Computed properties of Ta3Ru3P2 (Pm)

Ta3Ru3P2 was derived from Mo3Ru3P2 (Pm; itself made from Re3N by substitution) by replacing Mo by Ta.

Method
PBEsol: plane-wave DFT (GPAW), gave the structure
PET-OMat-S: machine-learned potential, relaxed for itself

Computing times, on virtual CPUs of a shared server
Method | k-points | One run
PBEsol (GPAW) | 7×12×5 | 2.4 min on 8 CPUs
r2SCAN (VASP) | 7×12×5 | not given
PET-OMat-S | n/a | under 1 s on 1 CPU
One run is the wall time to compute the 8-atom cell from scratch, at fixed geometry with those k-points, plus any analysis of its bands, orbitals and charges, which differs between methods.

The cell's proportions changed by 27% as it relaxed. The density of states is a broadened average over interpolated bands, and can be 20% or more from the value at the Fermi level itself. The formation energy's elemental references include orthorhombic P.

Properties
Method | Formation energy (eV/atom) | Volume per atom (Å³) | Bulk modulus (GPa) | Density of states at E_F (states/eV per atom)
PBEsol | −0.353 | 14.98 | n/a | 0.41
PET-OMat-S | −0.311 | 15.48 | 205 | n/a

It has no band gap in PBEsol, and the states at the Fermi level are mainly Ru d and Ta d.

Stability
At 0 K, PET-OMat-S finds no imaginary vibration in a supercell of 64 atoms.

Structure
The crystal is monoclinic (Pm). Its primitive cell in extended XYZ format, in Å:
8
Lattice="4.6528 0 0.1691 0 3.4405 0 0.2354 0 7.4928" pbc="T T T"
P 0.259 0 3.575
P 2.489 1.72 3.689
Ta 2.937 0 5.446
Ta 0.609 1.72 5.497
Ta 2.667 1.72 0.301
Ru 3.148 0 2.28
Ru 0.463 0 7.454
Ru 0.777 1.72 2.18